Relaxed structures: SnSiO4

A uniaxial stress strained SnSiO4 along [100]. Positive strain is tensile. Indices refer to the conventional cell of the ordered crystal (Cmmm). On the tetragonal axes of the simpler crystal in which Si and Sn aren't told apart, [100] is of the type <110>. The atoms and the rest of the lattice relaxed, so that the only stress is the imposed one.

SnSiO4 (Cmmm), -1.6% uniaxial strain along [100], relaxed in PBEsol (VASP):
{"group": "Cmmm", "cell": {"a": 6.175, "b": 6.432, "c": 2.98}, "sites": [["O", "4g", 0.219, 0.5, 0], ["O", "4j", 0, 0.1774, 0.5], ["Si", "2a", 0, 0, 0], ["Sn", "2c", 0, 0.5, 0.5]]}

SnSiO4 (Cmmm), -0.8% uniaxial strain along [100], relaxed in PBEsol (VASP):
{"group": "Cmmm", "cell": {"a": 6.225, "b": 6.434, "c": 2.968}, "sites": [["O", "4g", 0.2192, 0.5, 0], ["O", "4j", 0, 0.1772, 0.5], ["Si", "2a", 0, 0, 0], ["Sn", "2c", 0, 0.5, 0.5]]}

SnSiO4 (Cmmm), +0.8% uniaxial strain along [100], relaxed in PBEsol (VASP):
{"group": "Cmmm", "cell": {"a": 6.326, "b": 6.44, "c": 2.945}, "sites": [["O", "4g", 0.2195, 0.5, 0], ["O", "4j", 0, 0.1768, 0.5], ["Si", "2a", 0, 0, 0], ["Sn", "2c", 0, 0.5, 0.5]]}

SnSiO4 (Cmmm), +1.6% uniaxial strain along [100], relaxed in PBEsol (VASP):
{"group": "Cmmm", "cell": {"a": 6.376, "b": 6.443, "c": 2.934}, "sites": [["O", "4g", 0.2195, 0.5, 0], ["O", "4j", 0, 0.1766, 0.5], ["Si", "2a", 0, 0, 0], ["Sn", "2c", 0, 0.5, 0.5]]}

SnSiO4 (Cmmm), +1.6% uniaxial strain along [100], other dimensions held, relaxed in PBEsol (VASP):
{"group": "Cmmm", "cell": {"a": 6.376, "b": 6.437, "c": 2.956}, "sites": [["O", "4g", 0.2193, 0.5, 0], ["O", "4j", 0, 0.1766, 0.5], ["Si", "2a", 0, 0, 0], ["Sn", "2c", 0, 0.5, 0.5]]}
